Computed properties of NaLiCdO2 (C2/m)

The starting structure is a calculated one from the Alexandria database (agm004993357).

How was it computed?
Our DFT code relaxed the cell in HSE06, with our DFT code's soft PAW datasets, plane waves to 420 eV, Gaussian smearing of 0.02 eV, and energies, forces and stresses corrected to twice the k-points along each axis by r2SCAN's change. A copy was also relaxed with r2SCAN (our DFT code), the machine-learned potential MACE-MPA-0 and r2SCAN+D3(BJ) (our DFT code).

Computing times, on virtual CPUs of a shared Intel Xeon server
Method | k-points | One run
HSE06 (our DFT code) | 5×5×3 | 3 min on 2 CPUs
r2SCAN (our DFT code) | 8×8×4 | 3 min on 1 CPU
r2SCAN+D3(BJ) (our DFT code) | 8×8×4 | 2.1 min on 1 CPU
HSEsol (our DFT code) | 5×5×3 | 2.7 min on 2 CPUs
G0W0@r2SCAN (VASP) | 4×4×2 | not given
evGW0@r2SCAN (VASP) | 3×3×2 | not given
MACE-MPA-0 | n/a | under 1 s on 1 CPU
One run is the wall time to compute the 10-atom cell from scratch, at fixed geometry with those k-points, plus any analysis of its bands, orbitals and charges, which differs between methods. Semilocal runs correct the energies, forces and stresses of HSE06 (our DFT code) and HSEsol (our DFT code) for a coarse k-mesh, and a single run's time leaves them out.

The HSE06 k-mesh is coarse, which can put its gap about 0.05 eV off.

Where are the atoms?
Monoclinic, C2/m (No. 12), with a = 11.574 Å, b = 3.395 Å, c = 6.705 Å, β = 98.2°
Li 4i (0.1840, 0, 0.555)
O 4i (0.1398, 0, 0.828), 4i (0.3573, 0, 0.584)
Na 4i (0.2026, 0, 0.164)
Cd 4i (0.4679, 0, 0.271)

Cd has 3 O at 2.12 to 2.15 Å.

What does the calculation predict?
Property | HSE06 | r2SCAN | MACE-MPA-0 | r2SCAN+D3(BJ)
Band gap (eV) | 2.45 | 1.51 | n/a | 1.58
Formation energy (eV/atom) | −1.360 | −1.501 | −1.460 | −1.542
Volume per atom (Å³) | 13.04 | 12.84 | 13.81 | 12.42
Bulk modulus (GPa) | n/a | n/a | 52 | n/a
Harmonic-mean electron mass (m_e) | n/a | 0.361 | n/a | 0.365
Shear modulus (GPa) | n/a | n/a | 25 | n/a
Debye temperature from elasticity (K) | n/a | n/a | 338 | n/a
Highest TO phonon at Γ (cm⁻¹) | 561 | 559 | 519 | n/a

In HSE06 the gap is direct. The self-consistent evGW0@r2SCAN in the program VASP gives a band gap of 2.78 eV.

What is known of its stability?
At 0 K, HSE06 finds no imaginary vibration at the zone centre.